Relaxed structures: Hf3TiN4

The amount of C in Hf3TiN4 was varied, by putting it in place of one N atom (next to 6 Hf) in cells of 32 and 8 atoms. In each cell the atoms and the lattice relaxed.

Hf3TiN4 (R-3m), relaxed in PBE (Quantum ESPRESSO):
{"group": "R-3m", "cell": {"a": 3.172, "c": 30.915}, "sites": [["Hf", "3a", 0, 0, 0], ["Hf", "6c", 0, 0, 0.2472], ["N", "6c", 0, 0, 0.1274], ["N", "6c", 0, 0, 0.3764], ["Ti", "3b", 0, 0, 0.5]]}

Hf3TiN4 (R-3m), relaxed in rSCAN (VASP):
{"group": "R-3m", "cell": {"a": 3.151, "c": 30.701}, "sites": [["Hf", "3a", 0, 0, 0], ["Hf", "6c", 0, 0, 0.2473], ["N", "6c", 0, 0, 0.1271], ["N", "6c", 0, 0, 0.3764], ["Ti", "3b", 0, 0, 0.5]]}

C substituting for N (next to 6 Hf) in Hf3TiN4 (R-3m), 6.25% C, relaxed in PBE (Quantum ESPRESSO):
{"group": "R3m", "cell": {"a": 6.362, "c": 30.896}, "sites": [["C", "3a", 0, 0, 0.1238], ["Hf", "3a", 0, 0, 0.2528], ["Hf", "3a", 0, 0, 0.4999], ["Hf", "3a", 0, 0, 0.7471], ["Hf", "9b", 0.0023, 0.5011, 0.7473], ["Hf", "9b", 0.1667, 0.3333, 0.5866], ["Hf", "9b", 0.1678, 0.3356, 0.8331], ["N", "3a", 0, 0, 0.3722], ["N", "3a", 0, 0, 0.6274], ["N", "3a", 0, 0, 0.8769], ["N", "9b", 0.0016, 0.5008, 0.3724], ["N", "9b", 0.1667, 0.3334, 0.457], ["N", "9b", 0.1668, 0.3335, 0.9608], ["N", "9b", 0.1674, 0.3349, 0.2099], ["Ti", "3a", 0, 0, 0], ["Ti", "9b", 0.0005, 0.5002, 0.9995]]}

C substituting for N (next to 6 Hf) in Hf3TiN4 (R-3m), 25% C, relaxed in PBE (Quantum ESPRESSO):
8
Lattice="-3.1986 0 0 1.5993 -2.7701 0 1.5993 0.9234 10.3391" pbc="T T T"
Hf 0 0 0.018
C -1.599 -0.923 1.325
Hf 0 -1.847 2.66
N 0 0 3.989
Ti 1.599 -0.923 5.194
N 0 -1.847 6.388
Hf 0 0 7.644
N 1.599 -0.923 8.969

C substituting for N (next to 6 Hf) in Hf3TiN4 (R-3m), 25% C, relaxed in rSCAN (VASP):
8
Lattice="-3.178 0 0 1.589 -2.7522 0 1.589 0.9174 10.2777" pbc="T T T"
Hf 0 0 0.017
C -1.589 -0.917 1.314
Hf 0 -1.835 2.641
N 0 0 3.958
Ti 1.589 -0.917 5.167
N 0 -1.835 6.36
Hf 0 0 7.6
N 1.589 -0.917 8.914
